Relaxed structures: GaAl3N4

One point defect at a time was put into GaAl3N4: Al vacancy (site 1 of 3); Al vacancy (site 2 of 3); Al vacancy (site 3 of 3). The perfect cell has 32 atoms. Its lattice was held, and the atoms relaxed.

GaAl3N4 (P3m1), relaxed in LDA (Quantum ESPRESSO):
{"group": "P3m1", "cell": {"a": 3.098, "c": 9.983}, "sites": [["Al", "1a", 0, 0, 0.7502], ["Al", "1c", "2/3", "1/3", 0.5037], ["Al", "1c", "2/3", "1/3", 0.997], ["Ga", "1a", 0, 0, 0.2493], ["N", "1a", 0, 0, 0.0544], ["N", "1a", 0, 0, 0.5618], ["N", "1c", "2/3", "1/3", 0.3152], ["N", "1c", "2/3", "1/3", 0.8085]]}

A neutral Al vacancy (site 1 of 3) in GaAl3N4 (P3m1), 32-atom cell, spin-polarized, relaxed in LDA (Quantum ESPRESSO):
{"group": "P3m1", "cell": {"a": 6.196, "c": 9.983}, "sites": [["Al", "1b", "1/3", "2/3", 0.0013], ["Al", "1b", "1/3", "2/3", 0.4989], ["Al", "3d", 0.0069, 0.5035, 0.2547], ["Al", "3d", 0.3338, 0.1669, 0.4945], ["Al", "3d", 0.335, 0.1675, 0.0014], ["Ga", "1a", 0, 0, 0.7499], ["Ga", "3d", 0.0005, 0.5003, 0.7497], ["N", "1a", 0, 0, 0.4541], ["N", "1a", 0, 0, 0.9467], ["N", "1b", "1/3", "2/3", 0.191], ["N", "1b", "1/3", "2/3", 0.6851], ["N", "3d", 0.0014, 0.5007, 0.9425], ["N", "3d", 0.0018, 0.5009, 0.4405], ["N", "3d", 0.3337, 0.1668, 0.6847], ["N", "3d", 0.374, 0.187, 0.1864]]}

A neutral Al vacancy (site 2 of 3) in GaAl3N4 (P3m1), 32-atom cell, spin-polarized, relaxed in LDA (Quantum ESPRESSO):
{"group": "P3m1", "cell": {"a": 6.196, "c": 9.983}, "sites": [["Al", "1a", 0, 0, 0.0012], ["Al", "1c", "2/3", "1/3", 0.2481], ["Al", "3d", 0.1674, 0.3348, 0.2474], ["Al", "3d", 0.5004, 0.0007, 0.0021], ["Al", "3d", 0.5035, 0.0069, 0.5009], ["Ga", "1c", "2/3", "1/3", 0.7535], ["Ga", "3d", 0.168, 0.3361, 0.7498], ["N", "1a", 0, 0, 0.1915], ["N", "1a", 0, 0, 0.705], ["N", "1c", "2/3", "1/3", 0.4379], ["N", "1c", "2/3", "1/3", 0.9452], ["N", "3d", 0.1672, 0.3344, 0.9457], ["N", "3d", 0.1869, 0.3738, 0.4324], ["N", "3d", 0.5009, 0.0019, 0.1886], ["N", "3d", 0.501, 0.002, 0.6868]]}

A neutral Al vacancy (site 3 of 3) in GaAl3N4 (P3m1), 32-atom cell, spin-polarized, relaxed in LDA (Quantum ESPRESSO):
{"group": "P3m1", "cell": {"a": 6.196, "c": 9.983}, "sites": [["Al", "1a", 0, 0, 0.4927], ["Al", "1c", "2/3", "1/3", 0.2522], ["Al", "3d", 0.1667, 0.3335, 0.2487], ["Al", "3d", 0.5003, 0.0006, 0.4952], ["Al", "3d", 0.5036, 0.0072, 0.0078], ["Ga", "1c", "2/3", "1/3", 0.7498], ["Ga", "3d", 0.1672, 0.3344, 0.75], ["N", "1a", 0, 0, 0.2093], ["N", "1a", 0, 0, 0.6847], ["N", "1c", "2/3", "1/3", 0.4384], ["N", "1c", "2/3", "1/3", 0.9453], ["N", "3d", 0.1675, 0.335, 0.4386], ["N", "3d", 0.1878, 0.3755, 0.9386], ["N", "3d", 0.5007, 0.0014, 0.1934], ["N", "3d", 0.5008, 0.0017, 0.6825]]}
